Relaxed structures: Hg3O2Cl2

Films of Hg3O2Cl2 with (001) faces were cut to different thicknesses. Each has the bulk's composition, and bare surfaces. Indices refer to the conventional cell of the ordered crystal (P21/c). The in-plane lattice was held at the bulk's, and all atoms relaxed.

Hg3O2Cl2 (P21/c), relaxed in PBE (Quantum ESPRESSO):
{"group": "P2_1/c", "cell": {"a": 6.454, "b": 7.097, "c": 6.983, "beta": 113.46}, "sites": [["Cl", "4e", 0.2241, 0.1219, 0.4664], ["Hg", "2a", 0, 0, 0], ["Hg", "4e", 0.4249, 0.6402, 0.264], ["O", "4e", 0.3231, 0.6014, 0.5617]]}

The (001) surface of Hg3O2Cl2 (P21/c), 6.4 Å film, relaxed in PBE (Quantum ESPRESSO) (doubtful: the cells may differ in a second way, such as a distortion that only some of them made, so their differences needn't come from the stated change):
14
Lattice="6.4536 0 0 0 7.0974 0 0 0 19.2267" pbc="T T F"
Cl 1.234 6.858 5.19
Hg 0.184 5.204 6.399
O 1.87 3.242 6.505
Hg 3.761 3.545 7.029
O 5.661 3.831 7.537
Hg 0.903 1.899 7.694
Cl 6.281 0.262 8.94
Cl 2.456 3.811 10.287
Hg 1.381 5.448 11.533
O 3.076 0.282 11.69
Hg 4.976 7.094 12.197
O 0.414 6.79 12.721
Hg 2.099 1.655 12.828
Cl 1.049 3.31 14.037

The (001) surface of Hg3O2Cl2 (P21/c), 9.6 Å film, relaxed in PBE (Quantum ESPRESSO) (doubtful: the cells may differ in a second way, such as a distortion that only some of them made, so their differences needn't come from the stated change):
21
Lattice="6.4536 0 0 0 7.0974 0 0 0 22.4297" pbc="T T F"
Cl 2.725 5.76 4.858
Hg 1.651 4.537 6.457
O 3.305 2.691 7.162
Hg 5.215 3.14 7.544
O 0.664 3.595 7.979
Cl 5.371 6.546 8.538
Hg 2.509 1.73 8.757
Hg 0.444 5.518 10.044
O 1.903 0.619 10.357
Hg 3.674 0 11.215
Cl 5.234 2.77 11.185
Cl 2.114 4.327 11.245
O 5.444 6.478 12.073
Hg 0.45 1.58 12.386
Hg 4.839 5.367 13.673
Cl 1.977 0.551 13.892
O 0.23 3.503 14.451
Hg 2.133 3.958 14.886
O 4.042 4.406 15.267
Hg 5.696 2.56 15.972
Cl 4.623 1.337 17.571

The (001) surface of Hg3O2Cl2 (P21/c), 12.8 Å film, relaxed in PBE (Quantum ESPRESSO) (doubtful: the cells may differ in a second way, such as a distortion that only some of them made, so their differences needn't come from the stated change):
28
Lattice="6.4536 0 0 0 7.0974 0 0 0 25.6327" pbc="T T F"
Cl 2.351 5.392 4.365
Hg 1.238 4.605 6.191
O 2.881 2.992 7.307
Hg 4.794 3.502 7.563
O 0.243 4.027 7.878
Cl 5.133 0.102 8.274
Hg 2.194 2.121 8.997
Hg 0.206 6.019 9.655
O 1.681 0.965 10.617
Cl 1.843 4.743 10.82
Hg 3.501 0.255 11.292
Cl 4.799 3.188 11.318
O 5.383 6.751 11.812
Hg 0.114 1.47 12.496
Hg 5.843 5.018 13.136
O 0.574 3.203 13.821
Hg 2.457 3.804 14.341
Cl 1.158 6.737 14.315
Cl 4.114 1.194 14.812
O 4.277 4.514 15.016
Hg 5.752 2.471 15.978
Hg 3.764 5.67 16.636
Cl 0.825 3.65 17.359
O 5.714 0.479 17.755
Hg 1.164 7.05 18.069
O 3.077 6.54 18.326
Hg 4.719 1.056 19.441
Cl 3.606 1.844 21.268

The (001) surface of Hg3O2Cl2 (P21/c), 16.0 Å film, relaxed in PBE (Quantum ESPRESSO) (doubtful: the cells may differ in a second way, such as a distortion that only some of them made, so their differences needn't come from the stated change):
35
Lattice="6.4536 0 0 0 7.0974 0 0 0 28.8356" pbc="T T F"
Cl 2.958 4.131 3.692
Hg 1.868 3.03 5.365
O 3.525 1.206 6.135
Hg 5.429 1.689 6.507
O 0.871 2.188 6.937
Cl 5.489 5.147 7.415
Hg 2.727 0.258 7.731
Hg 0.562 4.145 8.927
O 2.059 6.273 9.327
Cl 5.263 1.453 10.026
Cl 2.149 2.995 10.283
Hg 3.786 5.644 10.299
O 5.646 5.165 10.997
Hg 0.573 0.296 11.101
Hg 6.034 4.093 12.686
Cl 2.122 6.649 12.72
O 0.368 3.003 14.206
Hg 2.284 3.549 14.418
O 4.2 4.095 14.629
Cl 2.445 0.448 16.115
Hg 4.987 3.004 16.15
Hg 3.995 6.801 17.735
O 5.375 1.933 17.838
Hg 0.782 1.454 18.536
Cl 2.419 4.102 18.553
Cl 5.758 5.644 18.81
O 2.508 0.825 19.509
Hg 4.005 2.953 19.909
Hg 1.84 6.839 21.105
Cl 5.532 1.95 21.421
O 3.697 4.909 21.898
Hg 5.592 5.408 22.328
O 1.043 5.891 22.7
Hg 2.699 4.068 23.47
Cl 1.61 2.967 25.144
